Magnetic moments of ScMn6Sn6 (P6/mmm)

The starting structure is Materials Project mp-12697.

VASP relaxed the atoms and the lattice in PBE, with PBE PAW potentials (Sc_sv, Mn_pv, Sn_d), a 520 eV cutoff, Gaussian smearing of 0.1 eV and 6×6×3 k-points along the computed cell's own vectors. The spins are collinear and spin–orbit coupling is left out, so no moment has an orbital part. An atom's moment is the part within a sphere round it, so the atoms' moments needn't add up to the cell's. In a test, such moments on V to Ni lay typically 0.2 to 0.4 μB from measured ordered moments. In a test, a search of spin orders like the one below ended with antiparallel spins for three in four known antiferromagnets, and with parallel ones for seven in eight ferromagnets.

Computing times, on virtual CPUs of a shared Intel Xeon server
Method | k-points | Work | Runs | Total CPU time
PBE (VASP) | 6×6×3 | 1 cell of 13 atoms, relaxed | 5 | 4.3 h
A total includes any relaxation, mostly from another method's geometry, and further runs for band edges, spin states, other properties or references, whose cells and meshes can differ.

The PBE formation energy is against the pure elements, each relaxed by the same method, and has no fitted corrections. In a test on known compounds, such values lay typically 0.05 eV per atom from measured enthalpies, and over 0.18 in one case of ten. It doesn't show whether the crystal is stable against other compounds.

The crystal is hexagonal (P6/mmm). Its 13-atom cell in JSON:
{"lattice_angstrom": [[5.4053, 0.0, 0.0], [-2.7027, 4.6811, 0.0], [0.0, 0.0, 8.9435]], "species": ["Sc", "Mn", "Mn", "Mn", "Mn", "Mn", "Mn", "Sn", "Sn", "Sn", "Sn", "Sn", "Sn"], "fractional": [[0.0, 0.0, 0.0], [0.5, 0.0, 0.7523], [0.5, 0.5, 0.7523], [0.0, 0.5, 0.7523], [0.5, 0.0, 0.2477], [0.5, 0.5, 0.2477], [0.0, 0.5, 0.2477], [0.0, 0.0, 0.6731], [0.0, 0.0, 0.3269], [0.3333, 0.6667, 0.5], [0.6667, 0.3333, 0.5], [0.3333, 0.6667, 0.0], [0.6667, 0.3333, 0.0]]}

Spin moments in μB, in the same order of atoms:
PBE: −0.37 2.34 2.34 2.34 2.34 2.34 2.34 −0.12 −0.12 −0.13 −0.13 −0.12 −0.12

Property | Method and value
Net spin moment of the 13-atom cell | PBE gives 12.82 μB
Formation energy | PBE gives −0.111 eV/atom
Volume | PBE gives 17.41 Å³ per atom

In PBE the state given has antiparallel spins that don't cancel, and no gap or one of under 0.1 eV. Its spins started with sizes of 4 μB on Mn. The crystal was first relaxed from a start with parallel spins, and two other patterns of signs were then tried at that geometry. The first state is the one given. The nearest other had antiparallel spins that cancel, and lay 36 meV per atom of Mn above it. An order that wasn't tried may lie lower. The relaxation kept the symmetry of the atoms and their starting spins. Any distortions of under 0.02 Å were then averaged out.

The measured lattice constant a is 5.46493 Å (Madhogaria et al., 2023; one of 2 reports), while PBE gives 5.405 Å. The measured lattice constant c is 8.96077 Å (Madhogaria et al., 2023; one of 2 reports), while PBE gives 8.943 Å. The measured ordered moment of Mn is 2.15 μB at 2 K (Venturini et al., 1996; one of 2 reports; it includes the orbital moment), while PBE gives 2.34 μB.